Relaxed structures: La8Ir5Ni

One point defect at a time was put into La8Ir5Ni: La vacancy (next to 3 Ir); Ir vacancy (site 1 of 2). The perfect cell has 28 atoms. Its lattice was held, and the atoms relaxed.

La8Ir5Ni (I-4), relaxed in r2SCAN:
{"group": "I-4", "cell": {"a": 8.982, "c": 8.984}, "sites": [["Ir", "2d", 0, 0.5, 0.75], ["Ir", "8g", 0.1298, 0.2518, 0.3736], ["La", "8g", 0.0572, 0.3073, 0.0685], ["La", "8g", 0.0578, 0.1952, 0.6785], ["Ni", "2a", 0, 0, 0]]}

La8Ir5Ni (I-4), relaxed in PBEsol:
{"group": "I-4", "cell": {"a": 8.837, "c": 8.85}, "sites": [["Ir", "2d", 0, 0.5, 0.75], ["Ir", "8g", 0.128, 0.2513, 0.3734], ["La", "8g", 0.0602, 0.3102, 0.0645], ["La", "8g", 0.0615, 0.1914, 0.6821], ["Ni", "2a", 0, 0, 0]]}

A neutral Ir vacancy (site 1 of 2) in La8Ir5Ni (I-4), 28-atom cell, relaxed in r2SCAN:
{"group": "P-4", "cell": {"a": 8.982, "c": 8.984}, "sites": [["Ir", "1a", 0, 0, 0], ["Ir", "4h", 0.14, 0.7453, 0.6207], ["Ir", "4h", 0.2563, 0.3726, 0.8651], ["La", "4h", 0.0546, 0.6965, 0.9254], ["La", "4h", 0.0553, 0.8033, 0.3194], ["La", "4h", 0.1928, 0.4417, 0.5697], ["La", "4h", 0.3022, 0.4386, 0.1699], ["Ni", "2g", 0, 0.5, 0.2517]]}

A neutral Ir vacancy (site 1 of 2) in La8Ir5Ni (I-4), 28-atom cell, relaxed in PBEsol:
{"group": "P-4", "cell": {"a": 8.837, "c": 8.85}, "sites": [["Ir", "1a", 0, 0, 0], ["Ir", "4h", 0.1351, 0.7449, 0.6203], ["Ir", "4h", 0.2562, 0.374, 0.8651], ["La", "4h", 0.0572, 0.6925, 0.9288], ["La", "4h", 0.0579, 0.8069, 0.3153], ["La", "4h", 0.1903, 0.4378, 0.5651], ["La", "4h", 0.305, 0.4351, 0.1732], ["Ni", "2g", 0, 0.5, 0.2518]]}
